Relaxed structures: Nb2RuCu

In Nb2RuCu, every Cu atom was replaced by Ag or Pt. Each began in the structure of Nb2RuCu, and the atoms and the lattice relaxed within its symmetry.

Nb2RuCu (P4/mmm), unstable to distortion according to a learned potential, relaxed in rev-vdW-DF2 (VASP):
{"group": "P4/mmm", "cell": {"a": 2.988, "c": 6.911}, "sites": [["Cu", "1d", 0.5, 0.5, 0.5], ["Nb", "2g", 0, 0, 0.2472], ["Ru", "1c", 0.5, 0.5, 0]]}

Nb2RuCu (P4/mmm), unstable to distortion according to a learned potential, relaxed in vdW-DF2 (SIESTA):
{"group": "P4/mmm", "cell": {"a": 3.077, "c": 7.086}, "sites": [["Cu", "1d", 0.5, 0.5, 0.5], ["Nb", "2g", 0, 0, 0.247], ["Ru", "1c", 0.5, 0.5, 0]]}

Nb2RuAg (P4/mmm), relaxed in PBEsol (GPAW):
{"group": "P4/mmm", "cell": {"a": 2.868, "c": 7.91}, "sites": [["Ag", "1d", 0.5, 0.5, 0.5], ["Nb", "2g", 0, 0, 0.2257], ["Ru", "1c", 0.5, 0.5, 0]]}

Nb2RuAg (P4/mmm), relaxed in rev-vdW-DF2 (VASP):
{"group": "P4/mmm", "cell": {"a": 2.892, "c": 7.951}, "sites": [["Ag", "1d", 0.5, 0.5, 0.5], ["Nb", "2g", 0, 0, 0.2253], ["Ru", "1c", 0.5, 0.5, 0]]}

Nb2RuAg (P4/mmm), relaxed in vdW-DF2 (SIESTA):
{"group": "P4/mmm", "cell": {"a": 2.983, "c": 8.273}, "sites": [["Ag", "1d", 0.5, 0.5, 0.5], ["Nb", "2g", 0, 0, 0.2217], ["Ru", "1c", 0.5, 0.5, 0]]}

Nb2RuPt (P4/mmm), relaxed in PBEsol (GPAW):
{"group": "P4/mmm", "cell": {"a": 2.849, "c": 7.714}, "sites": [["Nb", "2g", 0, 0, 0.2366], ["Pt", "1d", 0.5, 0.5, 0.5], ["Ru", "1c", 0.5, 0.5, 0]]}

Nb2RuPt (P4/mmm), relaxed in rev-vdW-DF2 (VASP):
{"group": "P4/mmm", "cell": {"a": 2.873, "c": 7.742}, "sites": [["Nb", "2g", 0, 0, 0.2362], ["Pt", "1d", 0.5, 0.5, 0.5], ["Ru", "1c", 0.5, 0.5, 0]]}

Nb2RuPt (P4/mmm), relaxed in vdW-DF2 (SIESTA):
{"group": "P4/mmm", "cell": {"a": 2.977, "c": 7.899}, "sites": [["Nb", "2g", 0, 0, 0.2344], ["Pt", "1d", 0.5, 0.5, 0.5], ["Ru", "1c", 0.5, 0.5, 0]]}

Nb2RuAg (P4/mmm), held on the lattice of Nb2RuCu, relaxed in r2SCAN (VASP):
{"group": "P4/mmm", "cell": {"a": 3.008, "c": 6.831}, "sites": [["Ag", "1d", 0.5, 0.5, 0.5], ["Nb", "2g", 0, 0, 0.2332], ["Ru", "1c", 0.5, 0.5, 0]]}

Nb2RuAg (P4/mmm), held on the lattice of Nb2RuCu, relaxed in PBEsol (GPAW):
{"group": "P4/mmm", "cell": {"a": 2.967, "c": 6.873}, "sites": [["Ag", "1d", 0.5, 0.5, 0.5], ["Nb", "2g", 0, 0, 0.2329], ["Ru", "1c", 0.5, 0.5, 0]]}

Nb2RuAg (P4/mmm), held on the lattice of Nb2RuCu, relaxed in rev-vdW-DF2 (VASP):
{"group": "P4/mmm", "cell": {"a": 2.988, "c": 6.911}, "sites": [["Ag", "1d", 0.5, 0.5, 0.5], ["Nb", "2g", 0, 0, 0.2329], ["Ru", "1c", 0.5, 0.5, 0]]}

Nb2RuAg (P4/mmm), held on the lattice of Nb2RuCu, relaxed in vdW-DF2 (SIESTA):
{"group": "P4/mmm", "cell": {"a": 3.078, "c": 7.085}, "sites": [["Ag", "1d", 0.5, 0.5, 0.5], ["Nb", "2g", 0, 0, 0.2316], ["Ru", "1c", 0.5, 0.5, 0]]}
